Relaxed structures: Zn3Ga3Al

One point defect at a time was put into Zn3Ga3Al: Al vacancy; Zn-on-Ga antisite; He interstitial. The perfect cell has 28 atoms. Its lattice was held, and the atoms relaxed.

Zn3Ga3Al (R-3), relaxed in r2SCAN:
{"group": "R-3", "cell": {"a": 8.09, "c": 12.07}, "sites": [["Al", "6c", 0, 0, 0.2337], ["Ga", "18f", 0.0275, 0.7766, 0.9188], ["Zn", "18f", 0.058, 0.8382, 0.413]]}

Zn3Ga3Al (R-3), relaxed in PBEsol:
{"group": "R-3", "cell": {"a": 8.037, "c": 12.089}, "sites": [["Al", "6c", 0, 0, 0.2372], ["Ga", "18f", 0.0283, 0.7795, 0.9185], ["Zn", "18f", 0.0576, 0.835, 0.4139]]}

A neutral Al vacancy in Zn3Ga3Al (R-3), 28-atom cell, relaxed in r2SCAN:
{"group": "R3", "cell": {"a": 8.09, "c": 24.139}, "sites": [["Al", "3a", 0, 0, 0.1171], ["Al", "3a", 0, 0, 0.6173], ["Al", "3a", 0, 0, 0.8825], ["Ga", "9b", 0.0244, 0.7677, 0.5419], ["Ga", "9b", 0.0386, 0.7779, 0.0419], ["Ga", "9b", 0.1103, 0.4171, 0.6278], ["Ga", "9b", 0.135, 0.4579, 0.1228], ["Zn", "9b", 0.0526, 0.8404, 0.2948], ["Zn", "9b", 0.0724, 0.8444, 0.7927], ["Zn", "9b", 0.1544, 0.4424, 0.8721], ["Zn", "9b", 0.1731, 0.4414, 0.3734]]}

A neutral Al vacancy in Zn3Ga3Al (R-3), 28-atom cell, relaxed in PBEsol:
{"group": "R3", "cell": {"a": 8.037, "c": 24.179}, "sites": [["Al", "3a", 0, 0, 0.1193], ["Al", "3a", 0, 0, 0.3813], ["Al", "3a", 0, 0, 0.8811], ["Ga", "9b", 0.014, 0.2116, 0.5444], ["Ga", "9b", 0.0315, 0.2489, 0.0394], ["Ga", "9b", 0.1034, 0.6899, 0.1249], ["Ga", "9b", 0.1141, 0.7068, 0.6249], ["Zn", "9b", 0.0453, 0.2272, 0.7939], ["Zn", "9b", 0.0634, 0.227, 0.2929], ["Zn", "9b", 0.1736, 0.7196, 0.3717], ["Zn", "9b", 0.1738, 0.7375, 0.8742]]}

A neutral Zn-on-Ga antisite in Zn3Ga3Al (R-3), 28-atom cell, relaxed in r2SCAN:
28
Lattice="-8.0902 0 0 -4.0451 -7.0063 0 4.0451 -2.3354 8.0464" pbc="T T T"
Ga -5.962 -6.757 1
Ga -2.934 -5.464 0.985
Zn -5.155 -3.47 0.975
Zn -2.414 -2.773 0.975
Ga -7.391 -1.84 0.997
Zn -4.445 -0.807 0.971
Al -8.111 -4.626 1.18
Al -4.044 -7.053 2.838
Ga -9.189 -6.212 3.041
Zn -0.806 -2.904 3.039
Zn -2.891 -1.212 3.045
Ga -6.205 -4.795 3.067
Zn -3.598 -3.872 3.057
Zn -5.619 -1.915 3.054
Zn -5.185 -8.203 4.999
Zn -2.477 -7.413 4.992
Ga -7.279 -6.444 4.984
Zn -4.44 -5.455 4.968
Ga -1.855 -4.427 4.993
Ga 1.011 -3.086 4.995
Al -4.041 -2.336 5.207
Al 0.042 -4.716 6.875
Zn -5.588 -6.605 7.048
Ga -5.225 -3.866 7.027
Zn -3.64 -8.529 7.102
Ga -0.78 -7.595 7.065
Zn -2.877 -5.834 7.052
Ga -2.164 -2.574 7.118

A neutral Zn-on-Ga antisite in Zn3Ga3Al (R-3), 28-atom cell, relaxed in PBEsol:
28
Lattice="-8.0367 0 0 -4.0184 -6.96 0 4.0184 -2.32 8.0596" pbc="T T T"
Ga -5.907 -6.72 1
Ga -2.924 -5.449 0.986
Zn -5.13 -3.467 0.986
Zn -2.382 -2.75 0.984
Ga -7.341 -1.797 1.006
Zn -4.435 -0.78 0.983
Al -8.056 -4.594 1.152
Al -4.025 -6.999 2.885
Ga -9.13 -6.155 3.04
Zn -0.792 -2.897 3.04
Zn -2.862 -1.189 3.042
Ga -6.173 -4.783 3.065
Zn -3.557 -3.87 3.051
Zn -5.6 -1.906 3.05
Zn -5.161 -8.171 5.015
Zn -2.438 -7.354 5.011
Ga -7.246 -6.386 4.998
Zn -4.424 -5.399 4.992
Ga -1.824 -4.399 5.001
Ga 1.01 -3.081 4.999
Al -4.024 -2.324 5.177
Al 0.041 -4.673 6.922
Ga -5.177 -3.828 7.041
Zn -3.601 -8.49 7.103
Ga -0.767 -7.556 7.073
Zn -5.573 -6.571 7.054
Zn -2.852 -5.773 7.062
Ga -2.166 -2.56 7.117

A neutral He interstitial in Zn3Ga3Al (R-3), 28-atom cell, relaxed in r2SCAN:
29
Lattice="-8.0902 0 0 -4.0451 -7.0063 0 4.0451 -2.3354 8.0464" pbc="T T T"
Ga -7.14 -1.611 0.661
Zn -5.053 -3.541 0.909
Zn -4.227 -1.038 0.88
Ga -2.869 -5.369 1.018
Zn -2.327 -2.847 1.028
Ga -5.798 -6.928 1.059
Al -8.21 -4.682 1.222
Al -3.818 -6.867 2.801
Ga -0.353 -2.507 2.769
Ga -8.997 -6.605 2.855
Ga -6.227 -4.915 2.948
Zn -5.71 -2.081 2.903
Zn -3.773 -3.923 3.133
Zn -2.801 -1.442 3.116
He -1.335 -4.444 3.951
Zn -2.37 -7.372 4.936
Ga -7.261 -6.467 4.874
Zn -4.532 -5.641 4.921
Zn -4.971 -8.222 4.953
Ga 1.082 -3.173 4.959
Al -4.312 -2.153 5.13
Ga -2.794 -4.059 5.872
Al -0.228 -4.732 6.669
Ga -0.591 -7.492 7.026
Zn -5.633 -6.557 7.013
Ga -5.363 -3.867 7.007
Zn -3.33 -8.652 7.103
Zn -2.902 -6.168 7.18
Ga -1.801 -2.191 7.198

A neutral He interstitial in Zn3Ga3Al (R-3), 28-atom cell, relaxed in PBEsol:
29
Lattice="-8.0367 0 0 -4.0184 -6.96 0 4.0184 -2.32 8.0596" pbc="T T T"
Ga -7.056 -1.612 0.667
Zn -5.051 -3.539 0.924
Zn -4.282 -0.987 0.86
Ga -5.814 -6.823 1.04
Zn -2.354 -2.768 0.993
Ga -2.811 -5.304 1.1
Al -8.131 -4.676 1.213
Ga -0.354 -2.486 2.74
Al -3.857 -6.82 2.836
Ga -8.996 -6.561 2.871
Zn -5.645 -2.09 2.937
Ga -6.197 -4.87 2.992
Zn -2.789 -1.39 3.084
Zn -3.688 -3.895 3.155
He -1.111 -4.423 3.903
Zn -4.972 -8.188 4.949
Ga -7.24 -6.454 4.902
Zn -2.347 -7.306 4.969
Zn -4.539 -5.577 4.961
Ga 1.113 -3.131 4.993
Al -4.205 -2.166 5.15
Ga -2.575 -4.126 5.701
Al -0.129 -4.733 6.724
Zn -5.631 -6.5 7.042
Ga -5.223 -3.84 7.022
Zn -3.44 -8.598 7.1
Ga -0.648 -7.549 7.112
Zn -2.93 -6.108 7.185
Ga -1.993 -2.132 7.162
